Crystal record: Sc6Cr2CN (Fm-3m)

Sc6Cr2CN was modelled from Sc3InN (Pm-3m) by replacing 50% of the N by C in an ordered pattern, then replacing In by Cr.

Structure relaxed by PBE in a DFT program. Relaxed separately: the machine-learned potential PET-OMat-S and r2SCAN.

Computing times, on virtual CPUs of a shared Intel Xeon (Granite Rapids) server
Method | k-points | One run
PBE | 6×6×6 | 96 s on 1 CPU
r2SCAN | 6×6×6 | 3.4 min on 1 CPU
PET-OMat-S | n/a | under 1 s on 1 CPU
One run is the wall time to compute the 10-atom cell from scratch, at fixed geometry with those k-points, plus any analysis of its bands, orbitals and charges, which differs between methods.

A machine-learned potential finds that this structure, once disturbed, distorts and gains at least 7 meV per atom. The density of states is a broadened average over interpolated bands, and can be 20% or more from the value at the Fermi level itself. The formation energy's elemental references include diamond-cubic C. Bulk Sc6Cr2CN was computed with parallel spins. At its relaxed geometry under PBE, the lower of two antiparallel starts ends within 15 meV per magnetic atom, so the true order is left open.

data_Sc6Cr2CN
_symmetry_space_group_name_H-M 'Fm-3m'
_symmetry_Int_Tables_number 225
_cell_length_a 9.002
_cell_length_b 9.002
_cell_length_c 9.002
_cell_angle_alpha 90
_cell_angle_beta 90
_cell_angle_gamma 90
loop_
_atom_site_label
_atom_site_fract_x
_atom_site_fract_y
_atom_site_fract_z
C1 0 0 0.5
N1 0 0 0
Sc1 0 0 0.2492
Cr1 0.25 0.25 0.25

Property | PBE | PET-OMat-S | r2SCAN
Formation energy (eV/atom) | −0.318 | −0.327 | −0.551
Spin moment per atom (μB) | 0.98 | n/a | 1.13
Volume per atom (Å³) | 18.24 | 17.97 | 18.35
Bulk modulus (GPa) | 91 | 103 | n/a
Density of states at E_F (states/eV per atom) | 1.13 | n/a | 0.43
Shear modulus (GPa) | 48 | 50 | n/a

It has no band gap in PBE, and the states at the Fermi level are mainly Sc d.

At 0 K, PBE finds it unstable, with imaginary vibration at the zone centre (down to 42i cm⁻¹).